Co2PdAl4 (Imm2)

Co2PdAl4 was modelled from Co2PtNi4 (Imm2; itself made from Ni by substitution) by replacing Ni by Al, then replacing Pt by Pd.

Structure relaxed by r2SCAN in our DFT code. Relaxed separately: the hybrid HSE06 (our DFT code), PBEsol (our DFT code) and the hybrid HSE03 (our DFT code).

Computing times, on virtual CPUs of a shared AMD EPYC server
Method | k-points | One run
r2SCAN (our DFT code) | 12×12×12 | 3.7 min on 1 CPU
PBEsol (our DFT code) | 12×12×12 | 2.1 min on 1 CPU
r2SCAN+rVV10 (our DFT code) | 12×12×12 | 4.8 min on 2 CPUs
OFR2 (VASP) | 12×12×12 | not given
HSE06 (our DFT code) | 10×10×10 | 1.7 min on 8 CPUs
HSE03 (our DFT code) | 10×10×10 | 1.7 min on 8 CPUs
One run is the wall time to compute the 7-atom cell from scratch, at fixed geometry with those k-points, plus any analysis of its bands, orbitals and charges, which differs between methods.

The properties listed below are for a state with no moment on Co. HSE06 tends to make a metal's bands too wide and its moments too large, so a GGA is often nearer to measurement. HSE03 tends to make a metal's bands too wide and its moments too large, so a GGA is often nearer to measurement. HSE03 is the screened hybrid HSE with about the range that was first printed for it, which is shorter than HSE06's. The density of states is a broadened average over interpolated bands, and can be 20% or more from the value at the Fermi level itself.

Property | r2SCAN | HSE06 | PBEsol | HSE03
Formation energy (eV/atom) | −0.304 | −0.255 | −0.370 | n/a
Volume per atom (Å³) | 13.17 | 13.19 | 13.14 | 13.22
Bulk modulus (GPa) | 148 | n/a | 145 | n/a
Density of states at E_F (states/eV per atom) | 0.48 | 0.33 | 0.51 | 0.36
Shear modulus (GPa) | 56 | n/a | 53 | n/a
Debye temperature from elasticity (K) | 433 | n/a | 420 | n/a
Highest phonon at Γ (cm⁻¹) | n/a | n/a | 401 | n/a

It has no band gap in r2SCAN. It has none in HSE06 or HSE03 either. The machine-learned potential MACE-MPA-0 has no result, as it relaxes the crystal to another structure.

At 0 K, PBEsol finds no imaginary vibration at the zone centre.

data_Co2PdAl4
_symmetry_space_group_name_H-M 'Imm2'
_symmetry_Int_Tables_number 44
_cell_length_a 2.824
_cell_length_b 3.449
_cell_length_c 18.928
_cell_angle_alpha 90
_cell_angle_beta 90
_cell_angle_gamma 90
loop_
_atom_site_label
_atom_site_fract_x
_atom_site_fract_y
_atom_site_fract_z
Co1 0 0 0.8432
Co2 0 0 0.579
Al1 0 0 0.998
Al2 0 0 0.2977
Al3 0 0 0.7149
Al4 0 0 0.1345
Pd1 0 0 0.4328